Relaxed structures: In2GaP2As

The amount of Te in In2GaP2As was varied, by putting it in place of one P atom (next to 3 Ga and 1 In) in cells of 24 and 12 atoms. In each cell the atoms and the lattice relaxed.

Te substituting for P (next to 3 Ga and 1 In) in In2GaP2As (P3m1), 12.5% Te, relaxed in r2SCAN (VASP):
{"group": "P3m1", "cell": {"a": 8.369, "c": 10.178}, "sites": [["As", "1c", "2/3", "1/3", 0.2524], ["As", "3d", 0.1707, 0.3413, 0.2449], ["Ga", "1b", "1/3", "2/3", 0.6676], ["Ga", "3d", 0.3683, 0.1842, 0.6749], ["In", "1a", 0, 0, 0.3168], ["In", "1c", "2/3", "1/3", 0.9945], ["In", "3d", 0.1681, 0.3361, 0.9842], ["In", "3d", 0.5009, 0.0018, 0.3477], ["P", "1b", "1/3", "2/3", 0.8991], ["P", "3d", 0.3367, 0.1683, 0.9056], ["P", "3d", 0.5, 0, 0.6], ["Te", "1a", 0, 0, 0.5982]]}

Te substituting for P (next to 3 Ga and 1 In) in In2GaP2As (P3m1), 12.5% Te, relaxed in PBEsol (VASP):
{"group": "P3m1", "cell": {"a": 8.338, "c": 10.143}, "sites": [["As", "1c", "2/3", "1/3", 0.252], ["As", "3d", 0.1709, 0.3418, 0.2447], ["Ga", "1b", "1/3", "2/3", 0.6675], ["Ga", "3d", 0.368, 0.184, 0.6746], ["In", "1a", 0, 0, 0.3171], ["In", "1c", "2/3", "1/3", 0.9939], ["In", "3d", 0.168, 0.336, 0.9842], ["In", "3d", 0.501, 0.002, 0.3481], ["P", "1b", "1/3", "2/3", 0.8992], ["P", "3d", 0.0008, 0.5004, 0.6], ["P", "3d", 0.3364, 0.1682, 0.9057], ["Te", "1a", 0, 0, 0.5983]]}

Te substituting for P (next to 3 Ga and 1 In) in In2GaP2As (P3m1), 25% Te, relaxed in r2SCAN (VASP):
12
Lattice="4.2197 0 0 -2.1098 3.6543 0 0 0 20.999" pbc="T T T"
As 0 0 2.317
In 2.11 1.218 3.227
Te 2.11 1.218 6.228
Ga 0 2.436 7.413
P 0 2.436 9.76
In 0 0 10.638
As 0 0 13.268
In 2.11 1.218 14.229
P 2.11 1.218 16.787
Ga 0 2.436 17.432
P 0 2.436 19.818
In 0 0 20.627

Te substituting for P (next to 3 Ga and 1 In) in In2GaP2As (P3m1), 25% Te, relaxed in PBEsol (VASP):
12
Lattice="4.2125 0 0 -2.1063 3.6481 0 0 0 20.8251" pbc="T T T"
As 0 0 2.321
In 2.106 1.216 3.206
Te 2.106 1.216 6.169
Ga 0 2.432 7.334
P 0 2.432 9.672
In 0 0 10.53
As 0 0 13.154
In 2.106 1.216 14.109
P 2.106 1.216 16.658
Ga 0 2.432 17.285
P 0 2.432 19.666
In 0 0 20.464
